Relaxed structures: In4Al2As3Sb3

One point defect at a time was put into In4Al2As3Sb3: Al vacancy (next to 1 As and 3 Sb); Sb-on-In antisite (site 1 of 4); In vacancy (site 3 of 4). The perfect cell has 36 atoms. Its lattice was held, and the atoms relaxed.

A neutral Al vacancy (next to 1 As and 3 Sb) in In4Al2As3Sb3 (P3m1), 36-atom cell, relaxed in PBEsol (VASP):
{"group": "P31m", "cell": {"a": 7.581, "c": 21.412}, "sites": [["Al", "2b", "1/3", "2/3", 0.3214], ["Al", "3c", 0, 0.3344, 0.6676], ["As", "1a", 0, 0, 0.229], ["As", "2b", "1/3", "2/3", 0.2064], ["As", "3c", 0, 0.3319, 0.0478], ["As", "3c", 0, 0.6664, 0.8834], ["In", "1a", 0, 0, 0.8432], ["In", "2b", "1/3", "2/3", 0.8434], ["In", "3c", 0, 0.3171, 0.1728], ["In", "3c", 0, 0.665, 0.485], ["In", "3c", 0, 0.6667, 0.0082], ["Sb", "1a", 0, 0, 0.7091], ["Sb", "2b", "1/3", "2/3", 0.7097], ["Sb", "3c", 0, 0.3309, 0.5423], ["Sb", "3c", 0, 0.7014, 0.3546]]}

A neutral Sb-on-In antisite (site 1 of 4) in In4Al2As3Sb3 (P3m1), 36-atom cell, spin-polarized, relaxed in PBEsol (VASP):
{"group": "P31m", "cell": {"a": 7.581, "c": 21.412}, "sites": [["Al", "3c", 0, 0.3323, 0.3227], ["Al", "3c", 0, 0.6663, 0.6684], ["As", "1a", 0, 0, 0.8785], ["As", "2b", "1/3", "2/3", 0.8804], ["As", "3c", 0, 0.3319, 0.2079], ["As", "3c", 0, 0.6503, 0.0464], ["In", "1a", 0, 0, 0.4945], ["In", "2b", "1/3", "2/3", 0.0033], ["In", "2b", "1/3", "2/3", 0.4935], ["In", "3c", 0, 0.3355, 0.8407], ["In", "3c", 0, 0.6647, 0.1696], ["Sb", "1a", 0, 0, 0.0067], ["Sb", "1a", 0, 0, 0.3638], ["Sb", "2b", "1/3", "2/3", 0.3626], ["Sb", "3c", 0, 0.3331, 0.7088], ["Sb", "3c", 0, 0.6659, 0.5445]]}

A neutral In vacancy (site 3 of 4) in In4Al2As3Sb3 (P3m1), 36-atom cell, spin-polarized, relaxed in PBEsol (VASP):
{"group": "P31m", "cell": {"a": 7.581, "c": 21.412}, "sites": [["Al", "3c", 0, 0.3277, 0.3285], ["Al", "3c", 0, 0.6727, 0.6613], ["As", "1a", 0, 0, 0.8787], ["As", "2b", "1/3", "2/3", 0.88], ["As", "3c", 0, 0.3314, 0.2115], ["As", "3c", 0, 0.6666, 0.0456], ["In", "1a", 0, 0, 0.0041], ["In", "2b", "1/3", "2/3", 0.0047], ["In", "2b", "1/3", "2/3", 0.502], ["In", "3c", 0, 0.335, 0.8382], ["In", "3c", 0, 0.6661, 0.1707], ["Sb", "1a", 0, 0, 0.377], ["Sb", "2b", "1/3", "2/3", 0.3676], ["Sb", "3c", 0, 0.3375, 0.7045], ["Sb", "3c", 0, 0.7413, 0.5359]]}
